Trigonal HfZr2Ti3N6 from first principles

The starting structure is that of ZrN (Fm-3m), with 1/2 of the Zr replaced by Ti and 1/6 of the Zr replaced by Hf in one ordered arrangement.

Method
Structure relaxed by PBE in the program VASP. Relaxed separately: the machine-learned potential SevenNet-0.

Computing times, on virtual CPUs of a shared server
Method | k-points | One run
PBE (VASP) | 11×11×2 | 2.7 min on 2 CPUs
MS2 (VASP) | 11×11×2 | 6.9 min on 2 CPUs
SevenNet-0 | n/a | under 1 s on 1 CPU
One run is the wall time to compute the 12-atom cell from scratch, at fixed geometry with those k-points, plus any analysis of its bands, orbitals and charges, which differs between methods.

The density of states is a broadened average over interpolated bands, and can be 20% or more from the value at the Fermi level itself. The k-mesh alone can make changes of about 3% in the density of states, so its trend here is hardly resolved.

Structure
The crystal is trigonal, P3m1 (No. 156), with a = 3.134 Å, c = 15.264 Å. Its sites are N 1a (0, 0, 0.9905), 1b (1/3, 2/3, 0.1683), 1c (2/3, 1/3, 0.3241), 1a (0, 0, 0.5063), 1b (1/3, 2/3, 0.6760), 1c (2/3, 1/3, 0.8341); Ti 1a (0, 0, 0.2473), 1a (0, 0, 0.7581), 1b (1/3, 2/3, 0.9113); Zr 1c (2/3, 1/3, 0.0796), 1b (1/3, 2/3, 0.4132); Hf 1c (2/3, 1/3, 0.5911).

Properties
Property | PBE | SevenNet-0
Formation energy (eV/atom) | −1.710 | −1.731
Volume per atom (Å³) | 10.82 | 10.86
Bulk modulus (GPa) | n/a | 268
Density of states within 0.4 eV of E_F (states/eV per atom) | 0.38 | n/a

It has no band gap in PBE, and the states at the Fermi level are mainly Ti d and Zr d.

Stability
At 0 K, SevenNet-0 finds no imaginary vibration in a supercell of 48 atoms.